Fe3PtCo4 (P4/mmm)

Fe3PtCo4 was built from Fe3PtNi4 (P4/mmm; itself made from Ni by substitution) by replacing Ni by Co.

The geometry is from PBEsol (VASP, 450 eV cutoff) under symmetry constraints. Values from the machine-learned potential MACE-MPA-0 follow a separate relaxation.

Computing times, on virtual CPUs of a shared server
Method | k-points | One run
PBEsol (VASP) | 7×7×10 | 2.7 min on 2 CPUs
MACE-MPA-0 | n/a | under 1 s on 1 CPU
One run is the wall time to compute the 8-atom cell from scratch, at fixed geometry with those k-points, plus any analysis of its bands, orbitals and charges, which differs between methods.

The cell's proportions changed by 44% as it relaxed. The density of states is a broadened average over interpolated bands, and can be 20% or more from the value at the Fermi level itself. The spins were started parallel, and another order may lie lower.

The crystal is tetragonal (P4/mmm). Its primitive cell in extended XYZ format, in Å:
8
Lattice="0 4.0425 -4.0425 0 4.0425 4.0425 2.8031 0 0" pbc="T T T"
Fe 1.402 2.021 -2.021
Fe 1.402 0 0
Fe 1.402 2.021 2.021
Co 0 4.043 -2.137
Co 0 6.18 0
Co 0 4.043 2.137
Co 0 1.905 0
Pt 1.402 4.043 0

Property | PBEsol | MACE-MPA-0
Formation energy (eV/atom) | −0.015 | −0.033
Spin moment per atom (μB) | 1.90 | n/a
Volume per atom (Å³) | 11.45 | 12.19
Bulk modulus (GPa) | n/a | 202
Density of states at E_F (states/eV per atom) | 0.75 | n/a

It has no band gap in PBEsol, and the states at the Fermi level are mainly Co d and Fe d.

At 0 K, MACE-MPA-0 finds no imaginary vibration in a supercell of 16 atoms.